Relaxed structures: CdHgSeTe

Films of CdHgSeTe with (11-20) faces were cut to different thicknesses. Each has the bulk's composition, and bare surfaces. Indices refer to the conventional cell of the ordered crystal (P3m1). The in-plane lattice was held at the bulk's, and all atoms relaxed.

CdHgSeTe (P3m1), relaxed in r2SCAN:
{"group": "P3m1", "cell": {"a": 4.505, "c": 7.362}, "sites": [["Cd", "1c", "2/3", "1/3", 0.0151], ["Hg", "1a", 0, 0, 0.4878], ["Se", "1c", "2/3", "1/3", 0.3756], ["Te", "1a", 0, 0, 0.8732]]}

The (11-20) surface of CdHgSeTe (P3m1), 4.6 Å film, relaxed in r2SCAN:
8
Lattice="7.3625 0 0 0 7.8029 0 0 0 15.2776" pbc="T T F"
Te 1.046 4.019 6.145
Se 4.76 6.415 6.456
Hg 3.564 4.173 7.263
Cd 7.184 6.201 7.365
Cd 7.184 2.299 7.913
Hg 3.564 0.271 8.014
Se 4.76 2.513 8.821
Te 1.046 0.118 9.133

The (11-20) surface of CdHgSeTe (P3m1), 4.6 Å film, relaxed in PBE:
8
Lattice="7.4408 0 0 0 7.8897 0 0 0 15.2776" pbc="T T F"
Te 1.055 4.07 6.145
Se 4.81 6.478 6.446
Hg 3.606 4.217 7.261
Cd 7.258 6.275 7.359
Cd 7.258 2.33 7.918
Hg 3.606 0.272 8.017
Se 4.81 2.533 8.832
Te 1.055 0.125 9.133

The (11-20) surface of CdHgSeTe (P3m1), 6.8 Å film, relaxed in r2SCAN:
12
Lattice="7.3625 0 0 0 7.8029 0 0 0 17.5551" pbc="T T F"
Te 0.951 3.667 6.276
Se 4.673 6.632 6.471
Hg 3.481 4.392 7.03
Cd 7.143 6.056 6.981
Cd 0.029 2.67 8.778
Se 4.69 2.674 8.778
Te 1.058 7.784 8.778
Hg 4.022 7.798 8.778
Hg 3.481 4.392 10.525
Cd 7.143 6.056 10.574
Se 4.673 6.632 11.084
Te 0.951 3.667 11.279

The (11-20) surface of CdHgSeTe (P3m1), 6.8 Å film, relaxed in PBE:
12
Lattice="7.4408 0 0 0 7.8897 0 0 0 17.5551" pbc="T T F"
Te 0.96 3.73 6.257
Se 4.724 6.692 6.445
Hg 3.537 4.414 7
Cd 7.225 6.144 6.959
Te 1.057 0.004 8.778
Cd 0.023 2.724 8.778
Se 4.736 2.686 8.778
Hg 4.039 7.855 8.778
Hg 3.537 4.414 10.555
Cd 7.225 6.144 10.596
Se 4.724 6.692 11.111
Te 0.96 3.73 11.298

The (11-20) surface of CdHgSeTe (P3m1), 9.1 Å film, relaxed in r2SCAN:
16
Lattice="7.3625 0 0 0 7.8029 0 0 0 19.8327" pbc="T T F"
Te 0.956 3.773 6.173
Se 4.657 6.543 6.537
Cd 7.123 6.056 7.148
Hg 3.455 4.308 7.171
Cd 7.353 2.665 8.564
Hg 3.877 0.013 8.701
Se 4.684 2.624 8.833
Te 1.001 0.026 8.893
Te 1.001 3.927 10.939
Se 4.684 6.526 10.999
Hg 3.877 3.915 11.131
Cd 7.353 6.567 11.268
Hg 3.455 0.407 12.662
Cd 7.123 2.155 12.685
Se 4.657 2.642 13.296
Te 0.956 7.674 13.66

The (11-20) surface of CdHgSeTe (P3m1), 9.1 Å film, relaxed in PBE:
16
Lattice="7.4408 0 0 0 7.8897 0 0 0 19.8327" pbc="T T F"
Te 0.965 3.819 6.152
Se 4.71 6.616 6.493
Hg 3.509 4.347 7.116
Cd 7.204 6.138 7.096
Cd 7.427 2.697 8.563
Hg 3.912 0.002 8.688
Se 4.728 2.651 8.815
Te 1.004 0.027 8.873
Te 1.004 3.972 10.96
Se 4.728 6.596 11.017
Hg 3.912 3.947 11.145
Cd 7.427 6.642 11.27
Hg 3.509 0.402 12.717
Cd 7.204 2.194 12.736
Se 4.71 2.671 13.34
Te 0.965 7.764 13.681
